Relaxed structures: MgCdTe2

A uniaxial stress strained MgCdTe2 along [11-20]. Positive strain is tensile. The atoms and the rest of the lattice relaxed, so that the only stress is the imposed one.

MgCdTe2 (P3m1), -3% uniaxial strain along [11-20], relaxed in LDA (VASP):
{"group": "Cm", "cell": {"a": 7.952, "b": 4.393, "c": 7.441, "beta": 90.04}, "sites": [["Cd", "2a", 0.499, 0.5, 0.5044], ["Mg", "2a", 0.3345, 0, 0], ["Te", "2a", 0.0071, 0, 0.8776], ["Te", "2a", 0.3261, 0, 0.372]]}

MgCdTe2 (P3m1), -1.5% uniaxial strain along [11-20], relaxed in LDA (VASP):
{"group": "Cm", "cell": {"a": 7.899, "b": 4.46, "c": 7.418, "beta": 90.02}, "sites": [["Cd", "2a", 0.4994, 0.5, 0.5035], ["Mg", "2a", 0.334, 0, 0.9992], ["Te", "2a", 0.0037, 0, 0.8785], ["Te", "2a", 0.3296, 0, 0.3727]]}

MgCdTe2 (P3m1), +1.5% uniaxial strain along [11-20], relaxed in LDA (VASP):
{"group": "Cm", "cell": {"a": 7.786, "b": 4.596, "c": 7.368, "beta": 90.02}, "sites": [["Cd", "2a", 0.4992, 0.5, 0.502], ["Mg", "2a", 0.1674, 0.5, 0.9977], ["Te", "2a", 0.0039, 0, 0.8802], ["Te", "2a", 0.1627, 0.5, 0.3741]]}

MgCdTe2 (P3m1), +3% uniaxial strain along [11-20], relaxed in LDA (VASP):
{"group": "Cm", "cell": {"a": 7.727, "b": 4.664, "c": 7.341, "beta": 90.06}, "sites": [["Cd", "2a", 0.498, 0.5, 0.5013], ["Mg", "2a", 0.1687, 0.5, 0.997], ["Te", "2a", 0.0084, 0, 0.881], ["Te", "2a", 0.1583, 0.5, 0.3747]]}

MgCdTe2 (P3m1), +3% uniaxial strain along [11-20], other dimensions held, relaxed in LDA (VASP):
{"group": "Cm", "cell": {"a": 7.843, "b": 4.664, "c": 7.394, "beta": 90.0}, "sites": [["Cd", "2a", 0.499, 0.5, 0.5011], ["Mg", "2a", 0.1676, 0.5, 0.9972], ["Te", "2a", 0.005, 0, 0.8805], ["Te", "2a", 0.1617, 0.5, 0.3752]]}
